Relaxed structures: Cs2BaMnBr6

In Cs2BaMnBr6, a fraction x of the Cs atoms was replaced by K. Every composition used one cell of 10 atoms with 2 of these sites, and the atoms and the lattice relaxed.

CsKBaMnBr6 (P3m1), spin-polarized, unstable to distortion according to a learned potential, relaxed in PBEsol:
{"group": "P3m1", "cell": {"a": 7.651, "c": 7.661}, "sites": [["Ba", "1a", 0, 0, 0.9967], ["Br", "3d", 0.164, 0.328, 0.698], ["Br", "3d", 0.3284, 0.1642, 0.292], ["Cs", "1c", "2/3", "1/3", 0.6558], ["K", "1b", "1/3", "2/3", 0.3854], ["Mn", "1a", 0, 0, 0.4922]]}

CsKBaMnBr6 (P3m1), spin-polarized, unstable to distortion according to a learned potential, relaxed in r2SCAN:
{"group": "P3m1", "cell": {"a": 7.795, "c": 7.778}, "sites": [["Ba", "1a", 0, 0, 0.9963], ["Br", "3d", 0.1632, 0.3265, 0.6979], ["Br", "3d", 0.3268, 0.1634, 0.2909], ["Cs", "1c", "2/3", "1/3", 0.6562], ["K", "1b", "1/3", "2/3", 0.3897], ["Mn", "1a", 0, 0, 0.4914]]}

K2BaMnBr6 (P-3m1), spin-polarized, unstable to distortion according to a learned potential, relaxed in PBEsol:
{"group": "P-3m1", "cell": {"a": 7.558, "c": 7.68}, "sites": [["Ba", "1a", 0, 0, 0], ["Br", "6i", 0.1655, 0.3309, 0.7023], ["K", "2d", "1/3", "2/3", 0.3858], ["Mn", "1b", 0, 0, 0.5]]}

K2BaMnBr6 (P-3m1), spin-polarized, unstable to distortion according to a learned potential, relaxed in r2SCAN:
{"group": "P-3m1", "cell": {"a": 7.686, "c": 7.804}, "sites": [["Ba", "1a", 0, 0, 0], ["Br", "6i", 0.1649, 0.3297, 0.7025], ["K", "2d", "1/3", "2/3", 0.3899], ["Mn", "1b", 0, 0, 0.5]]}
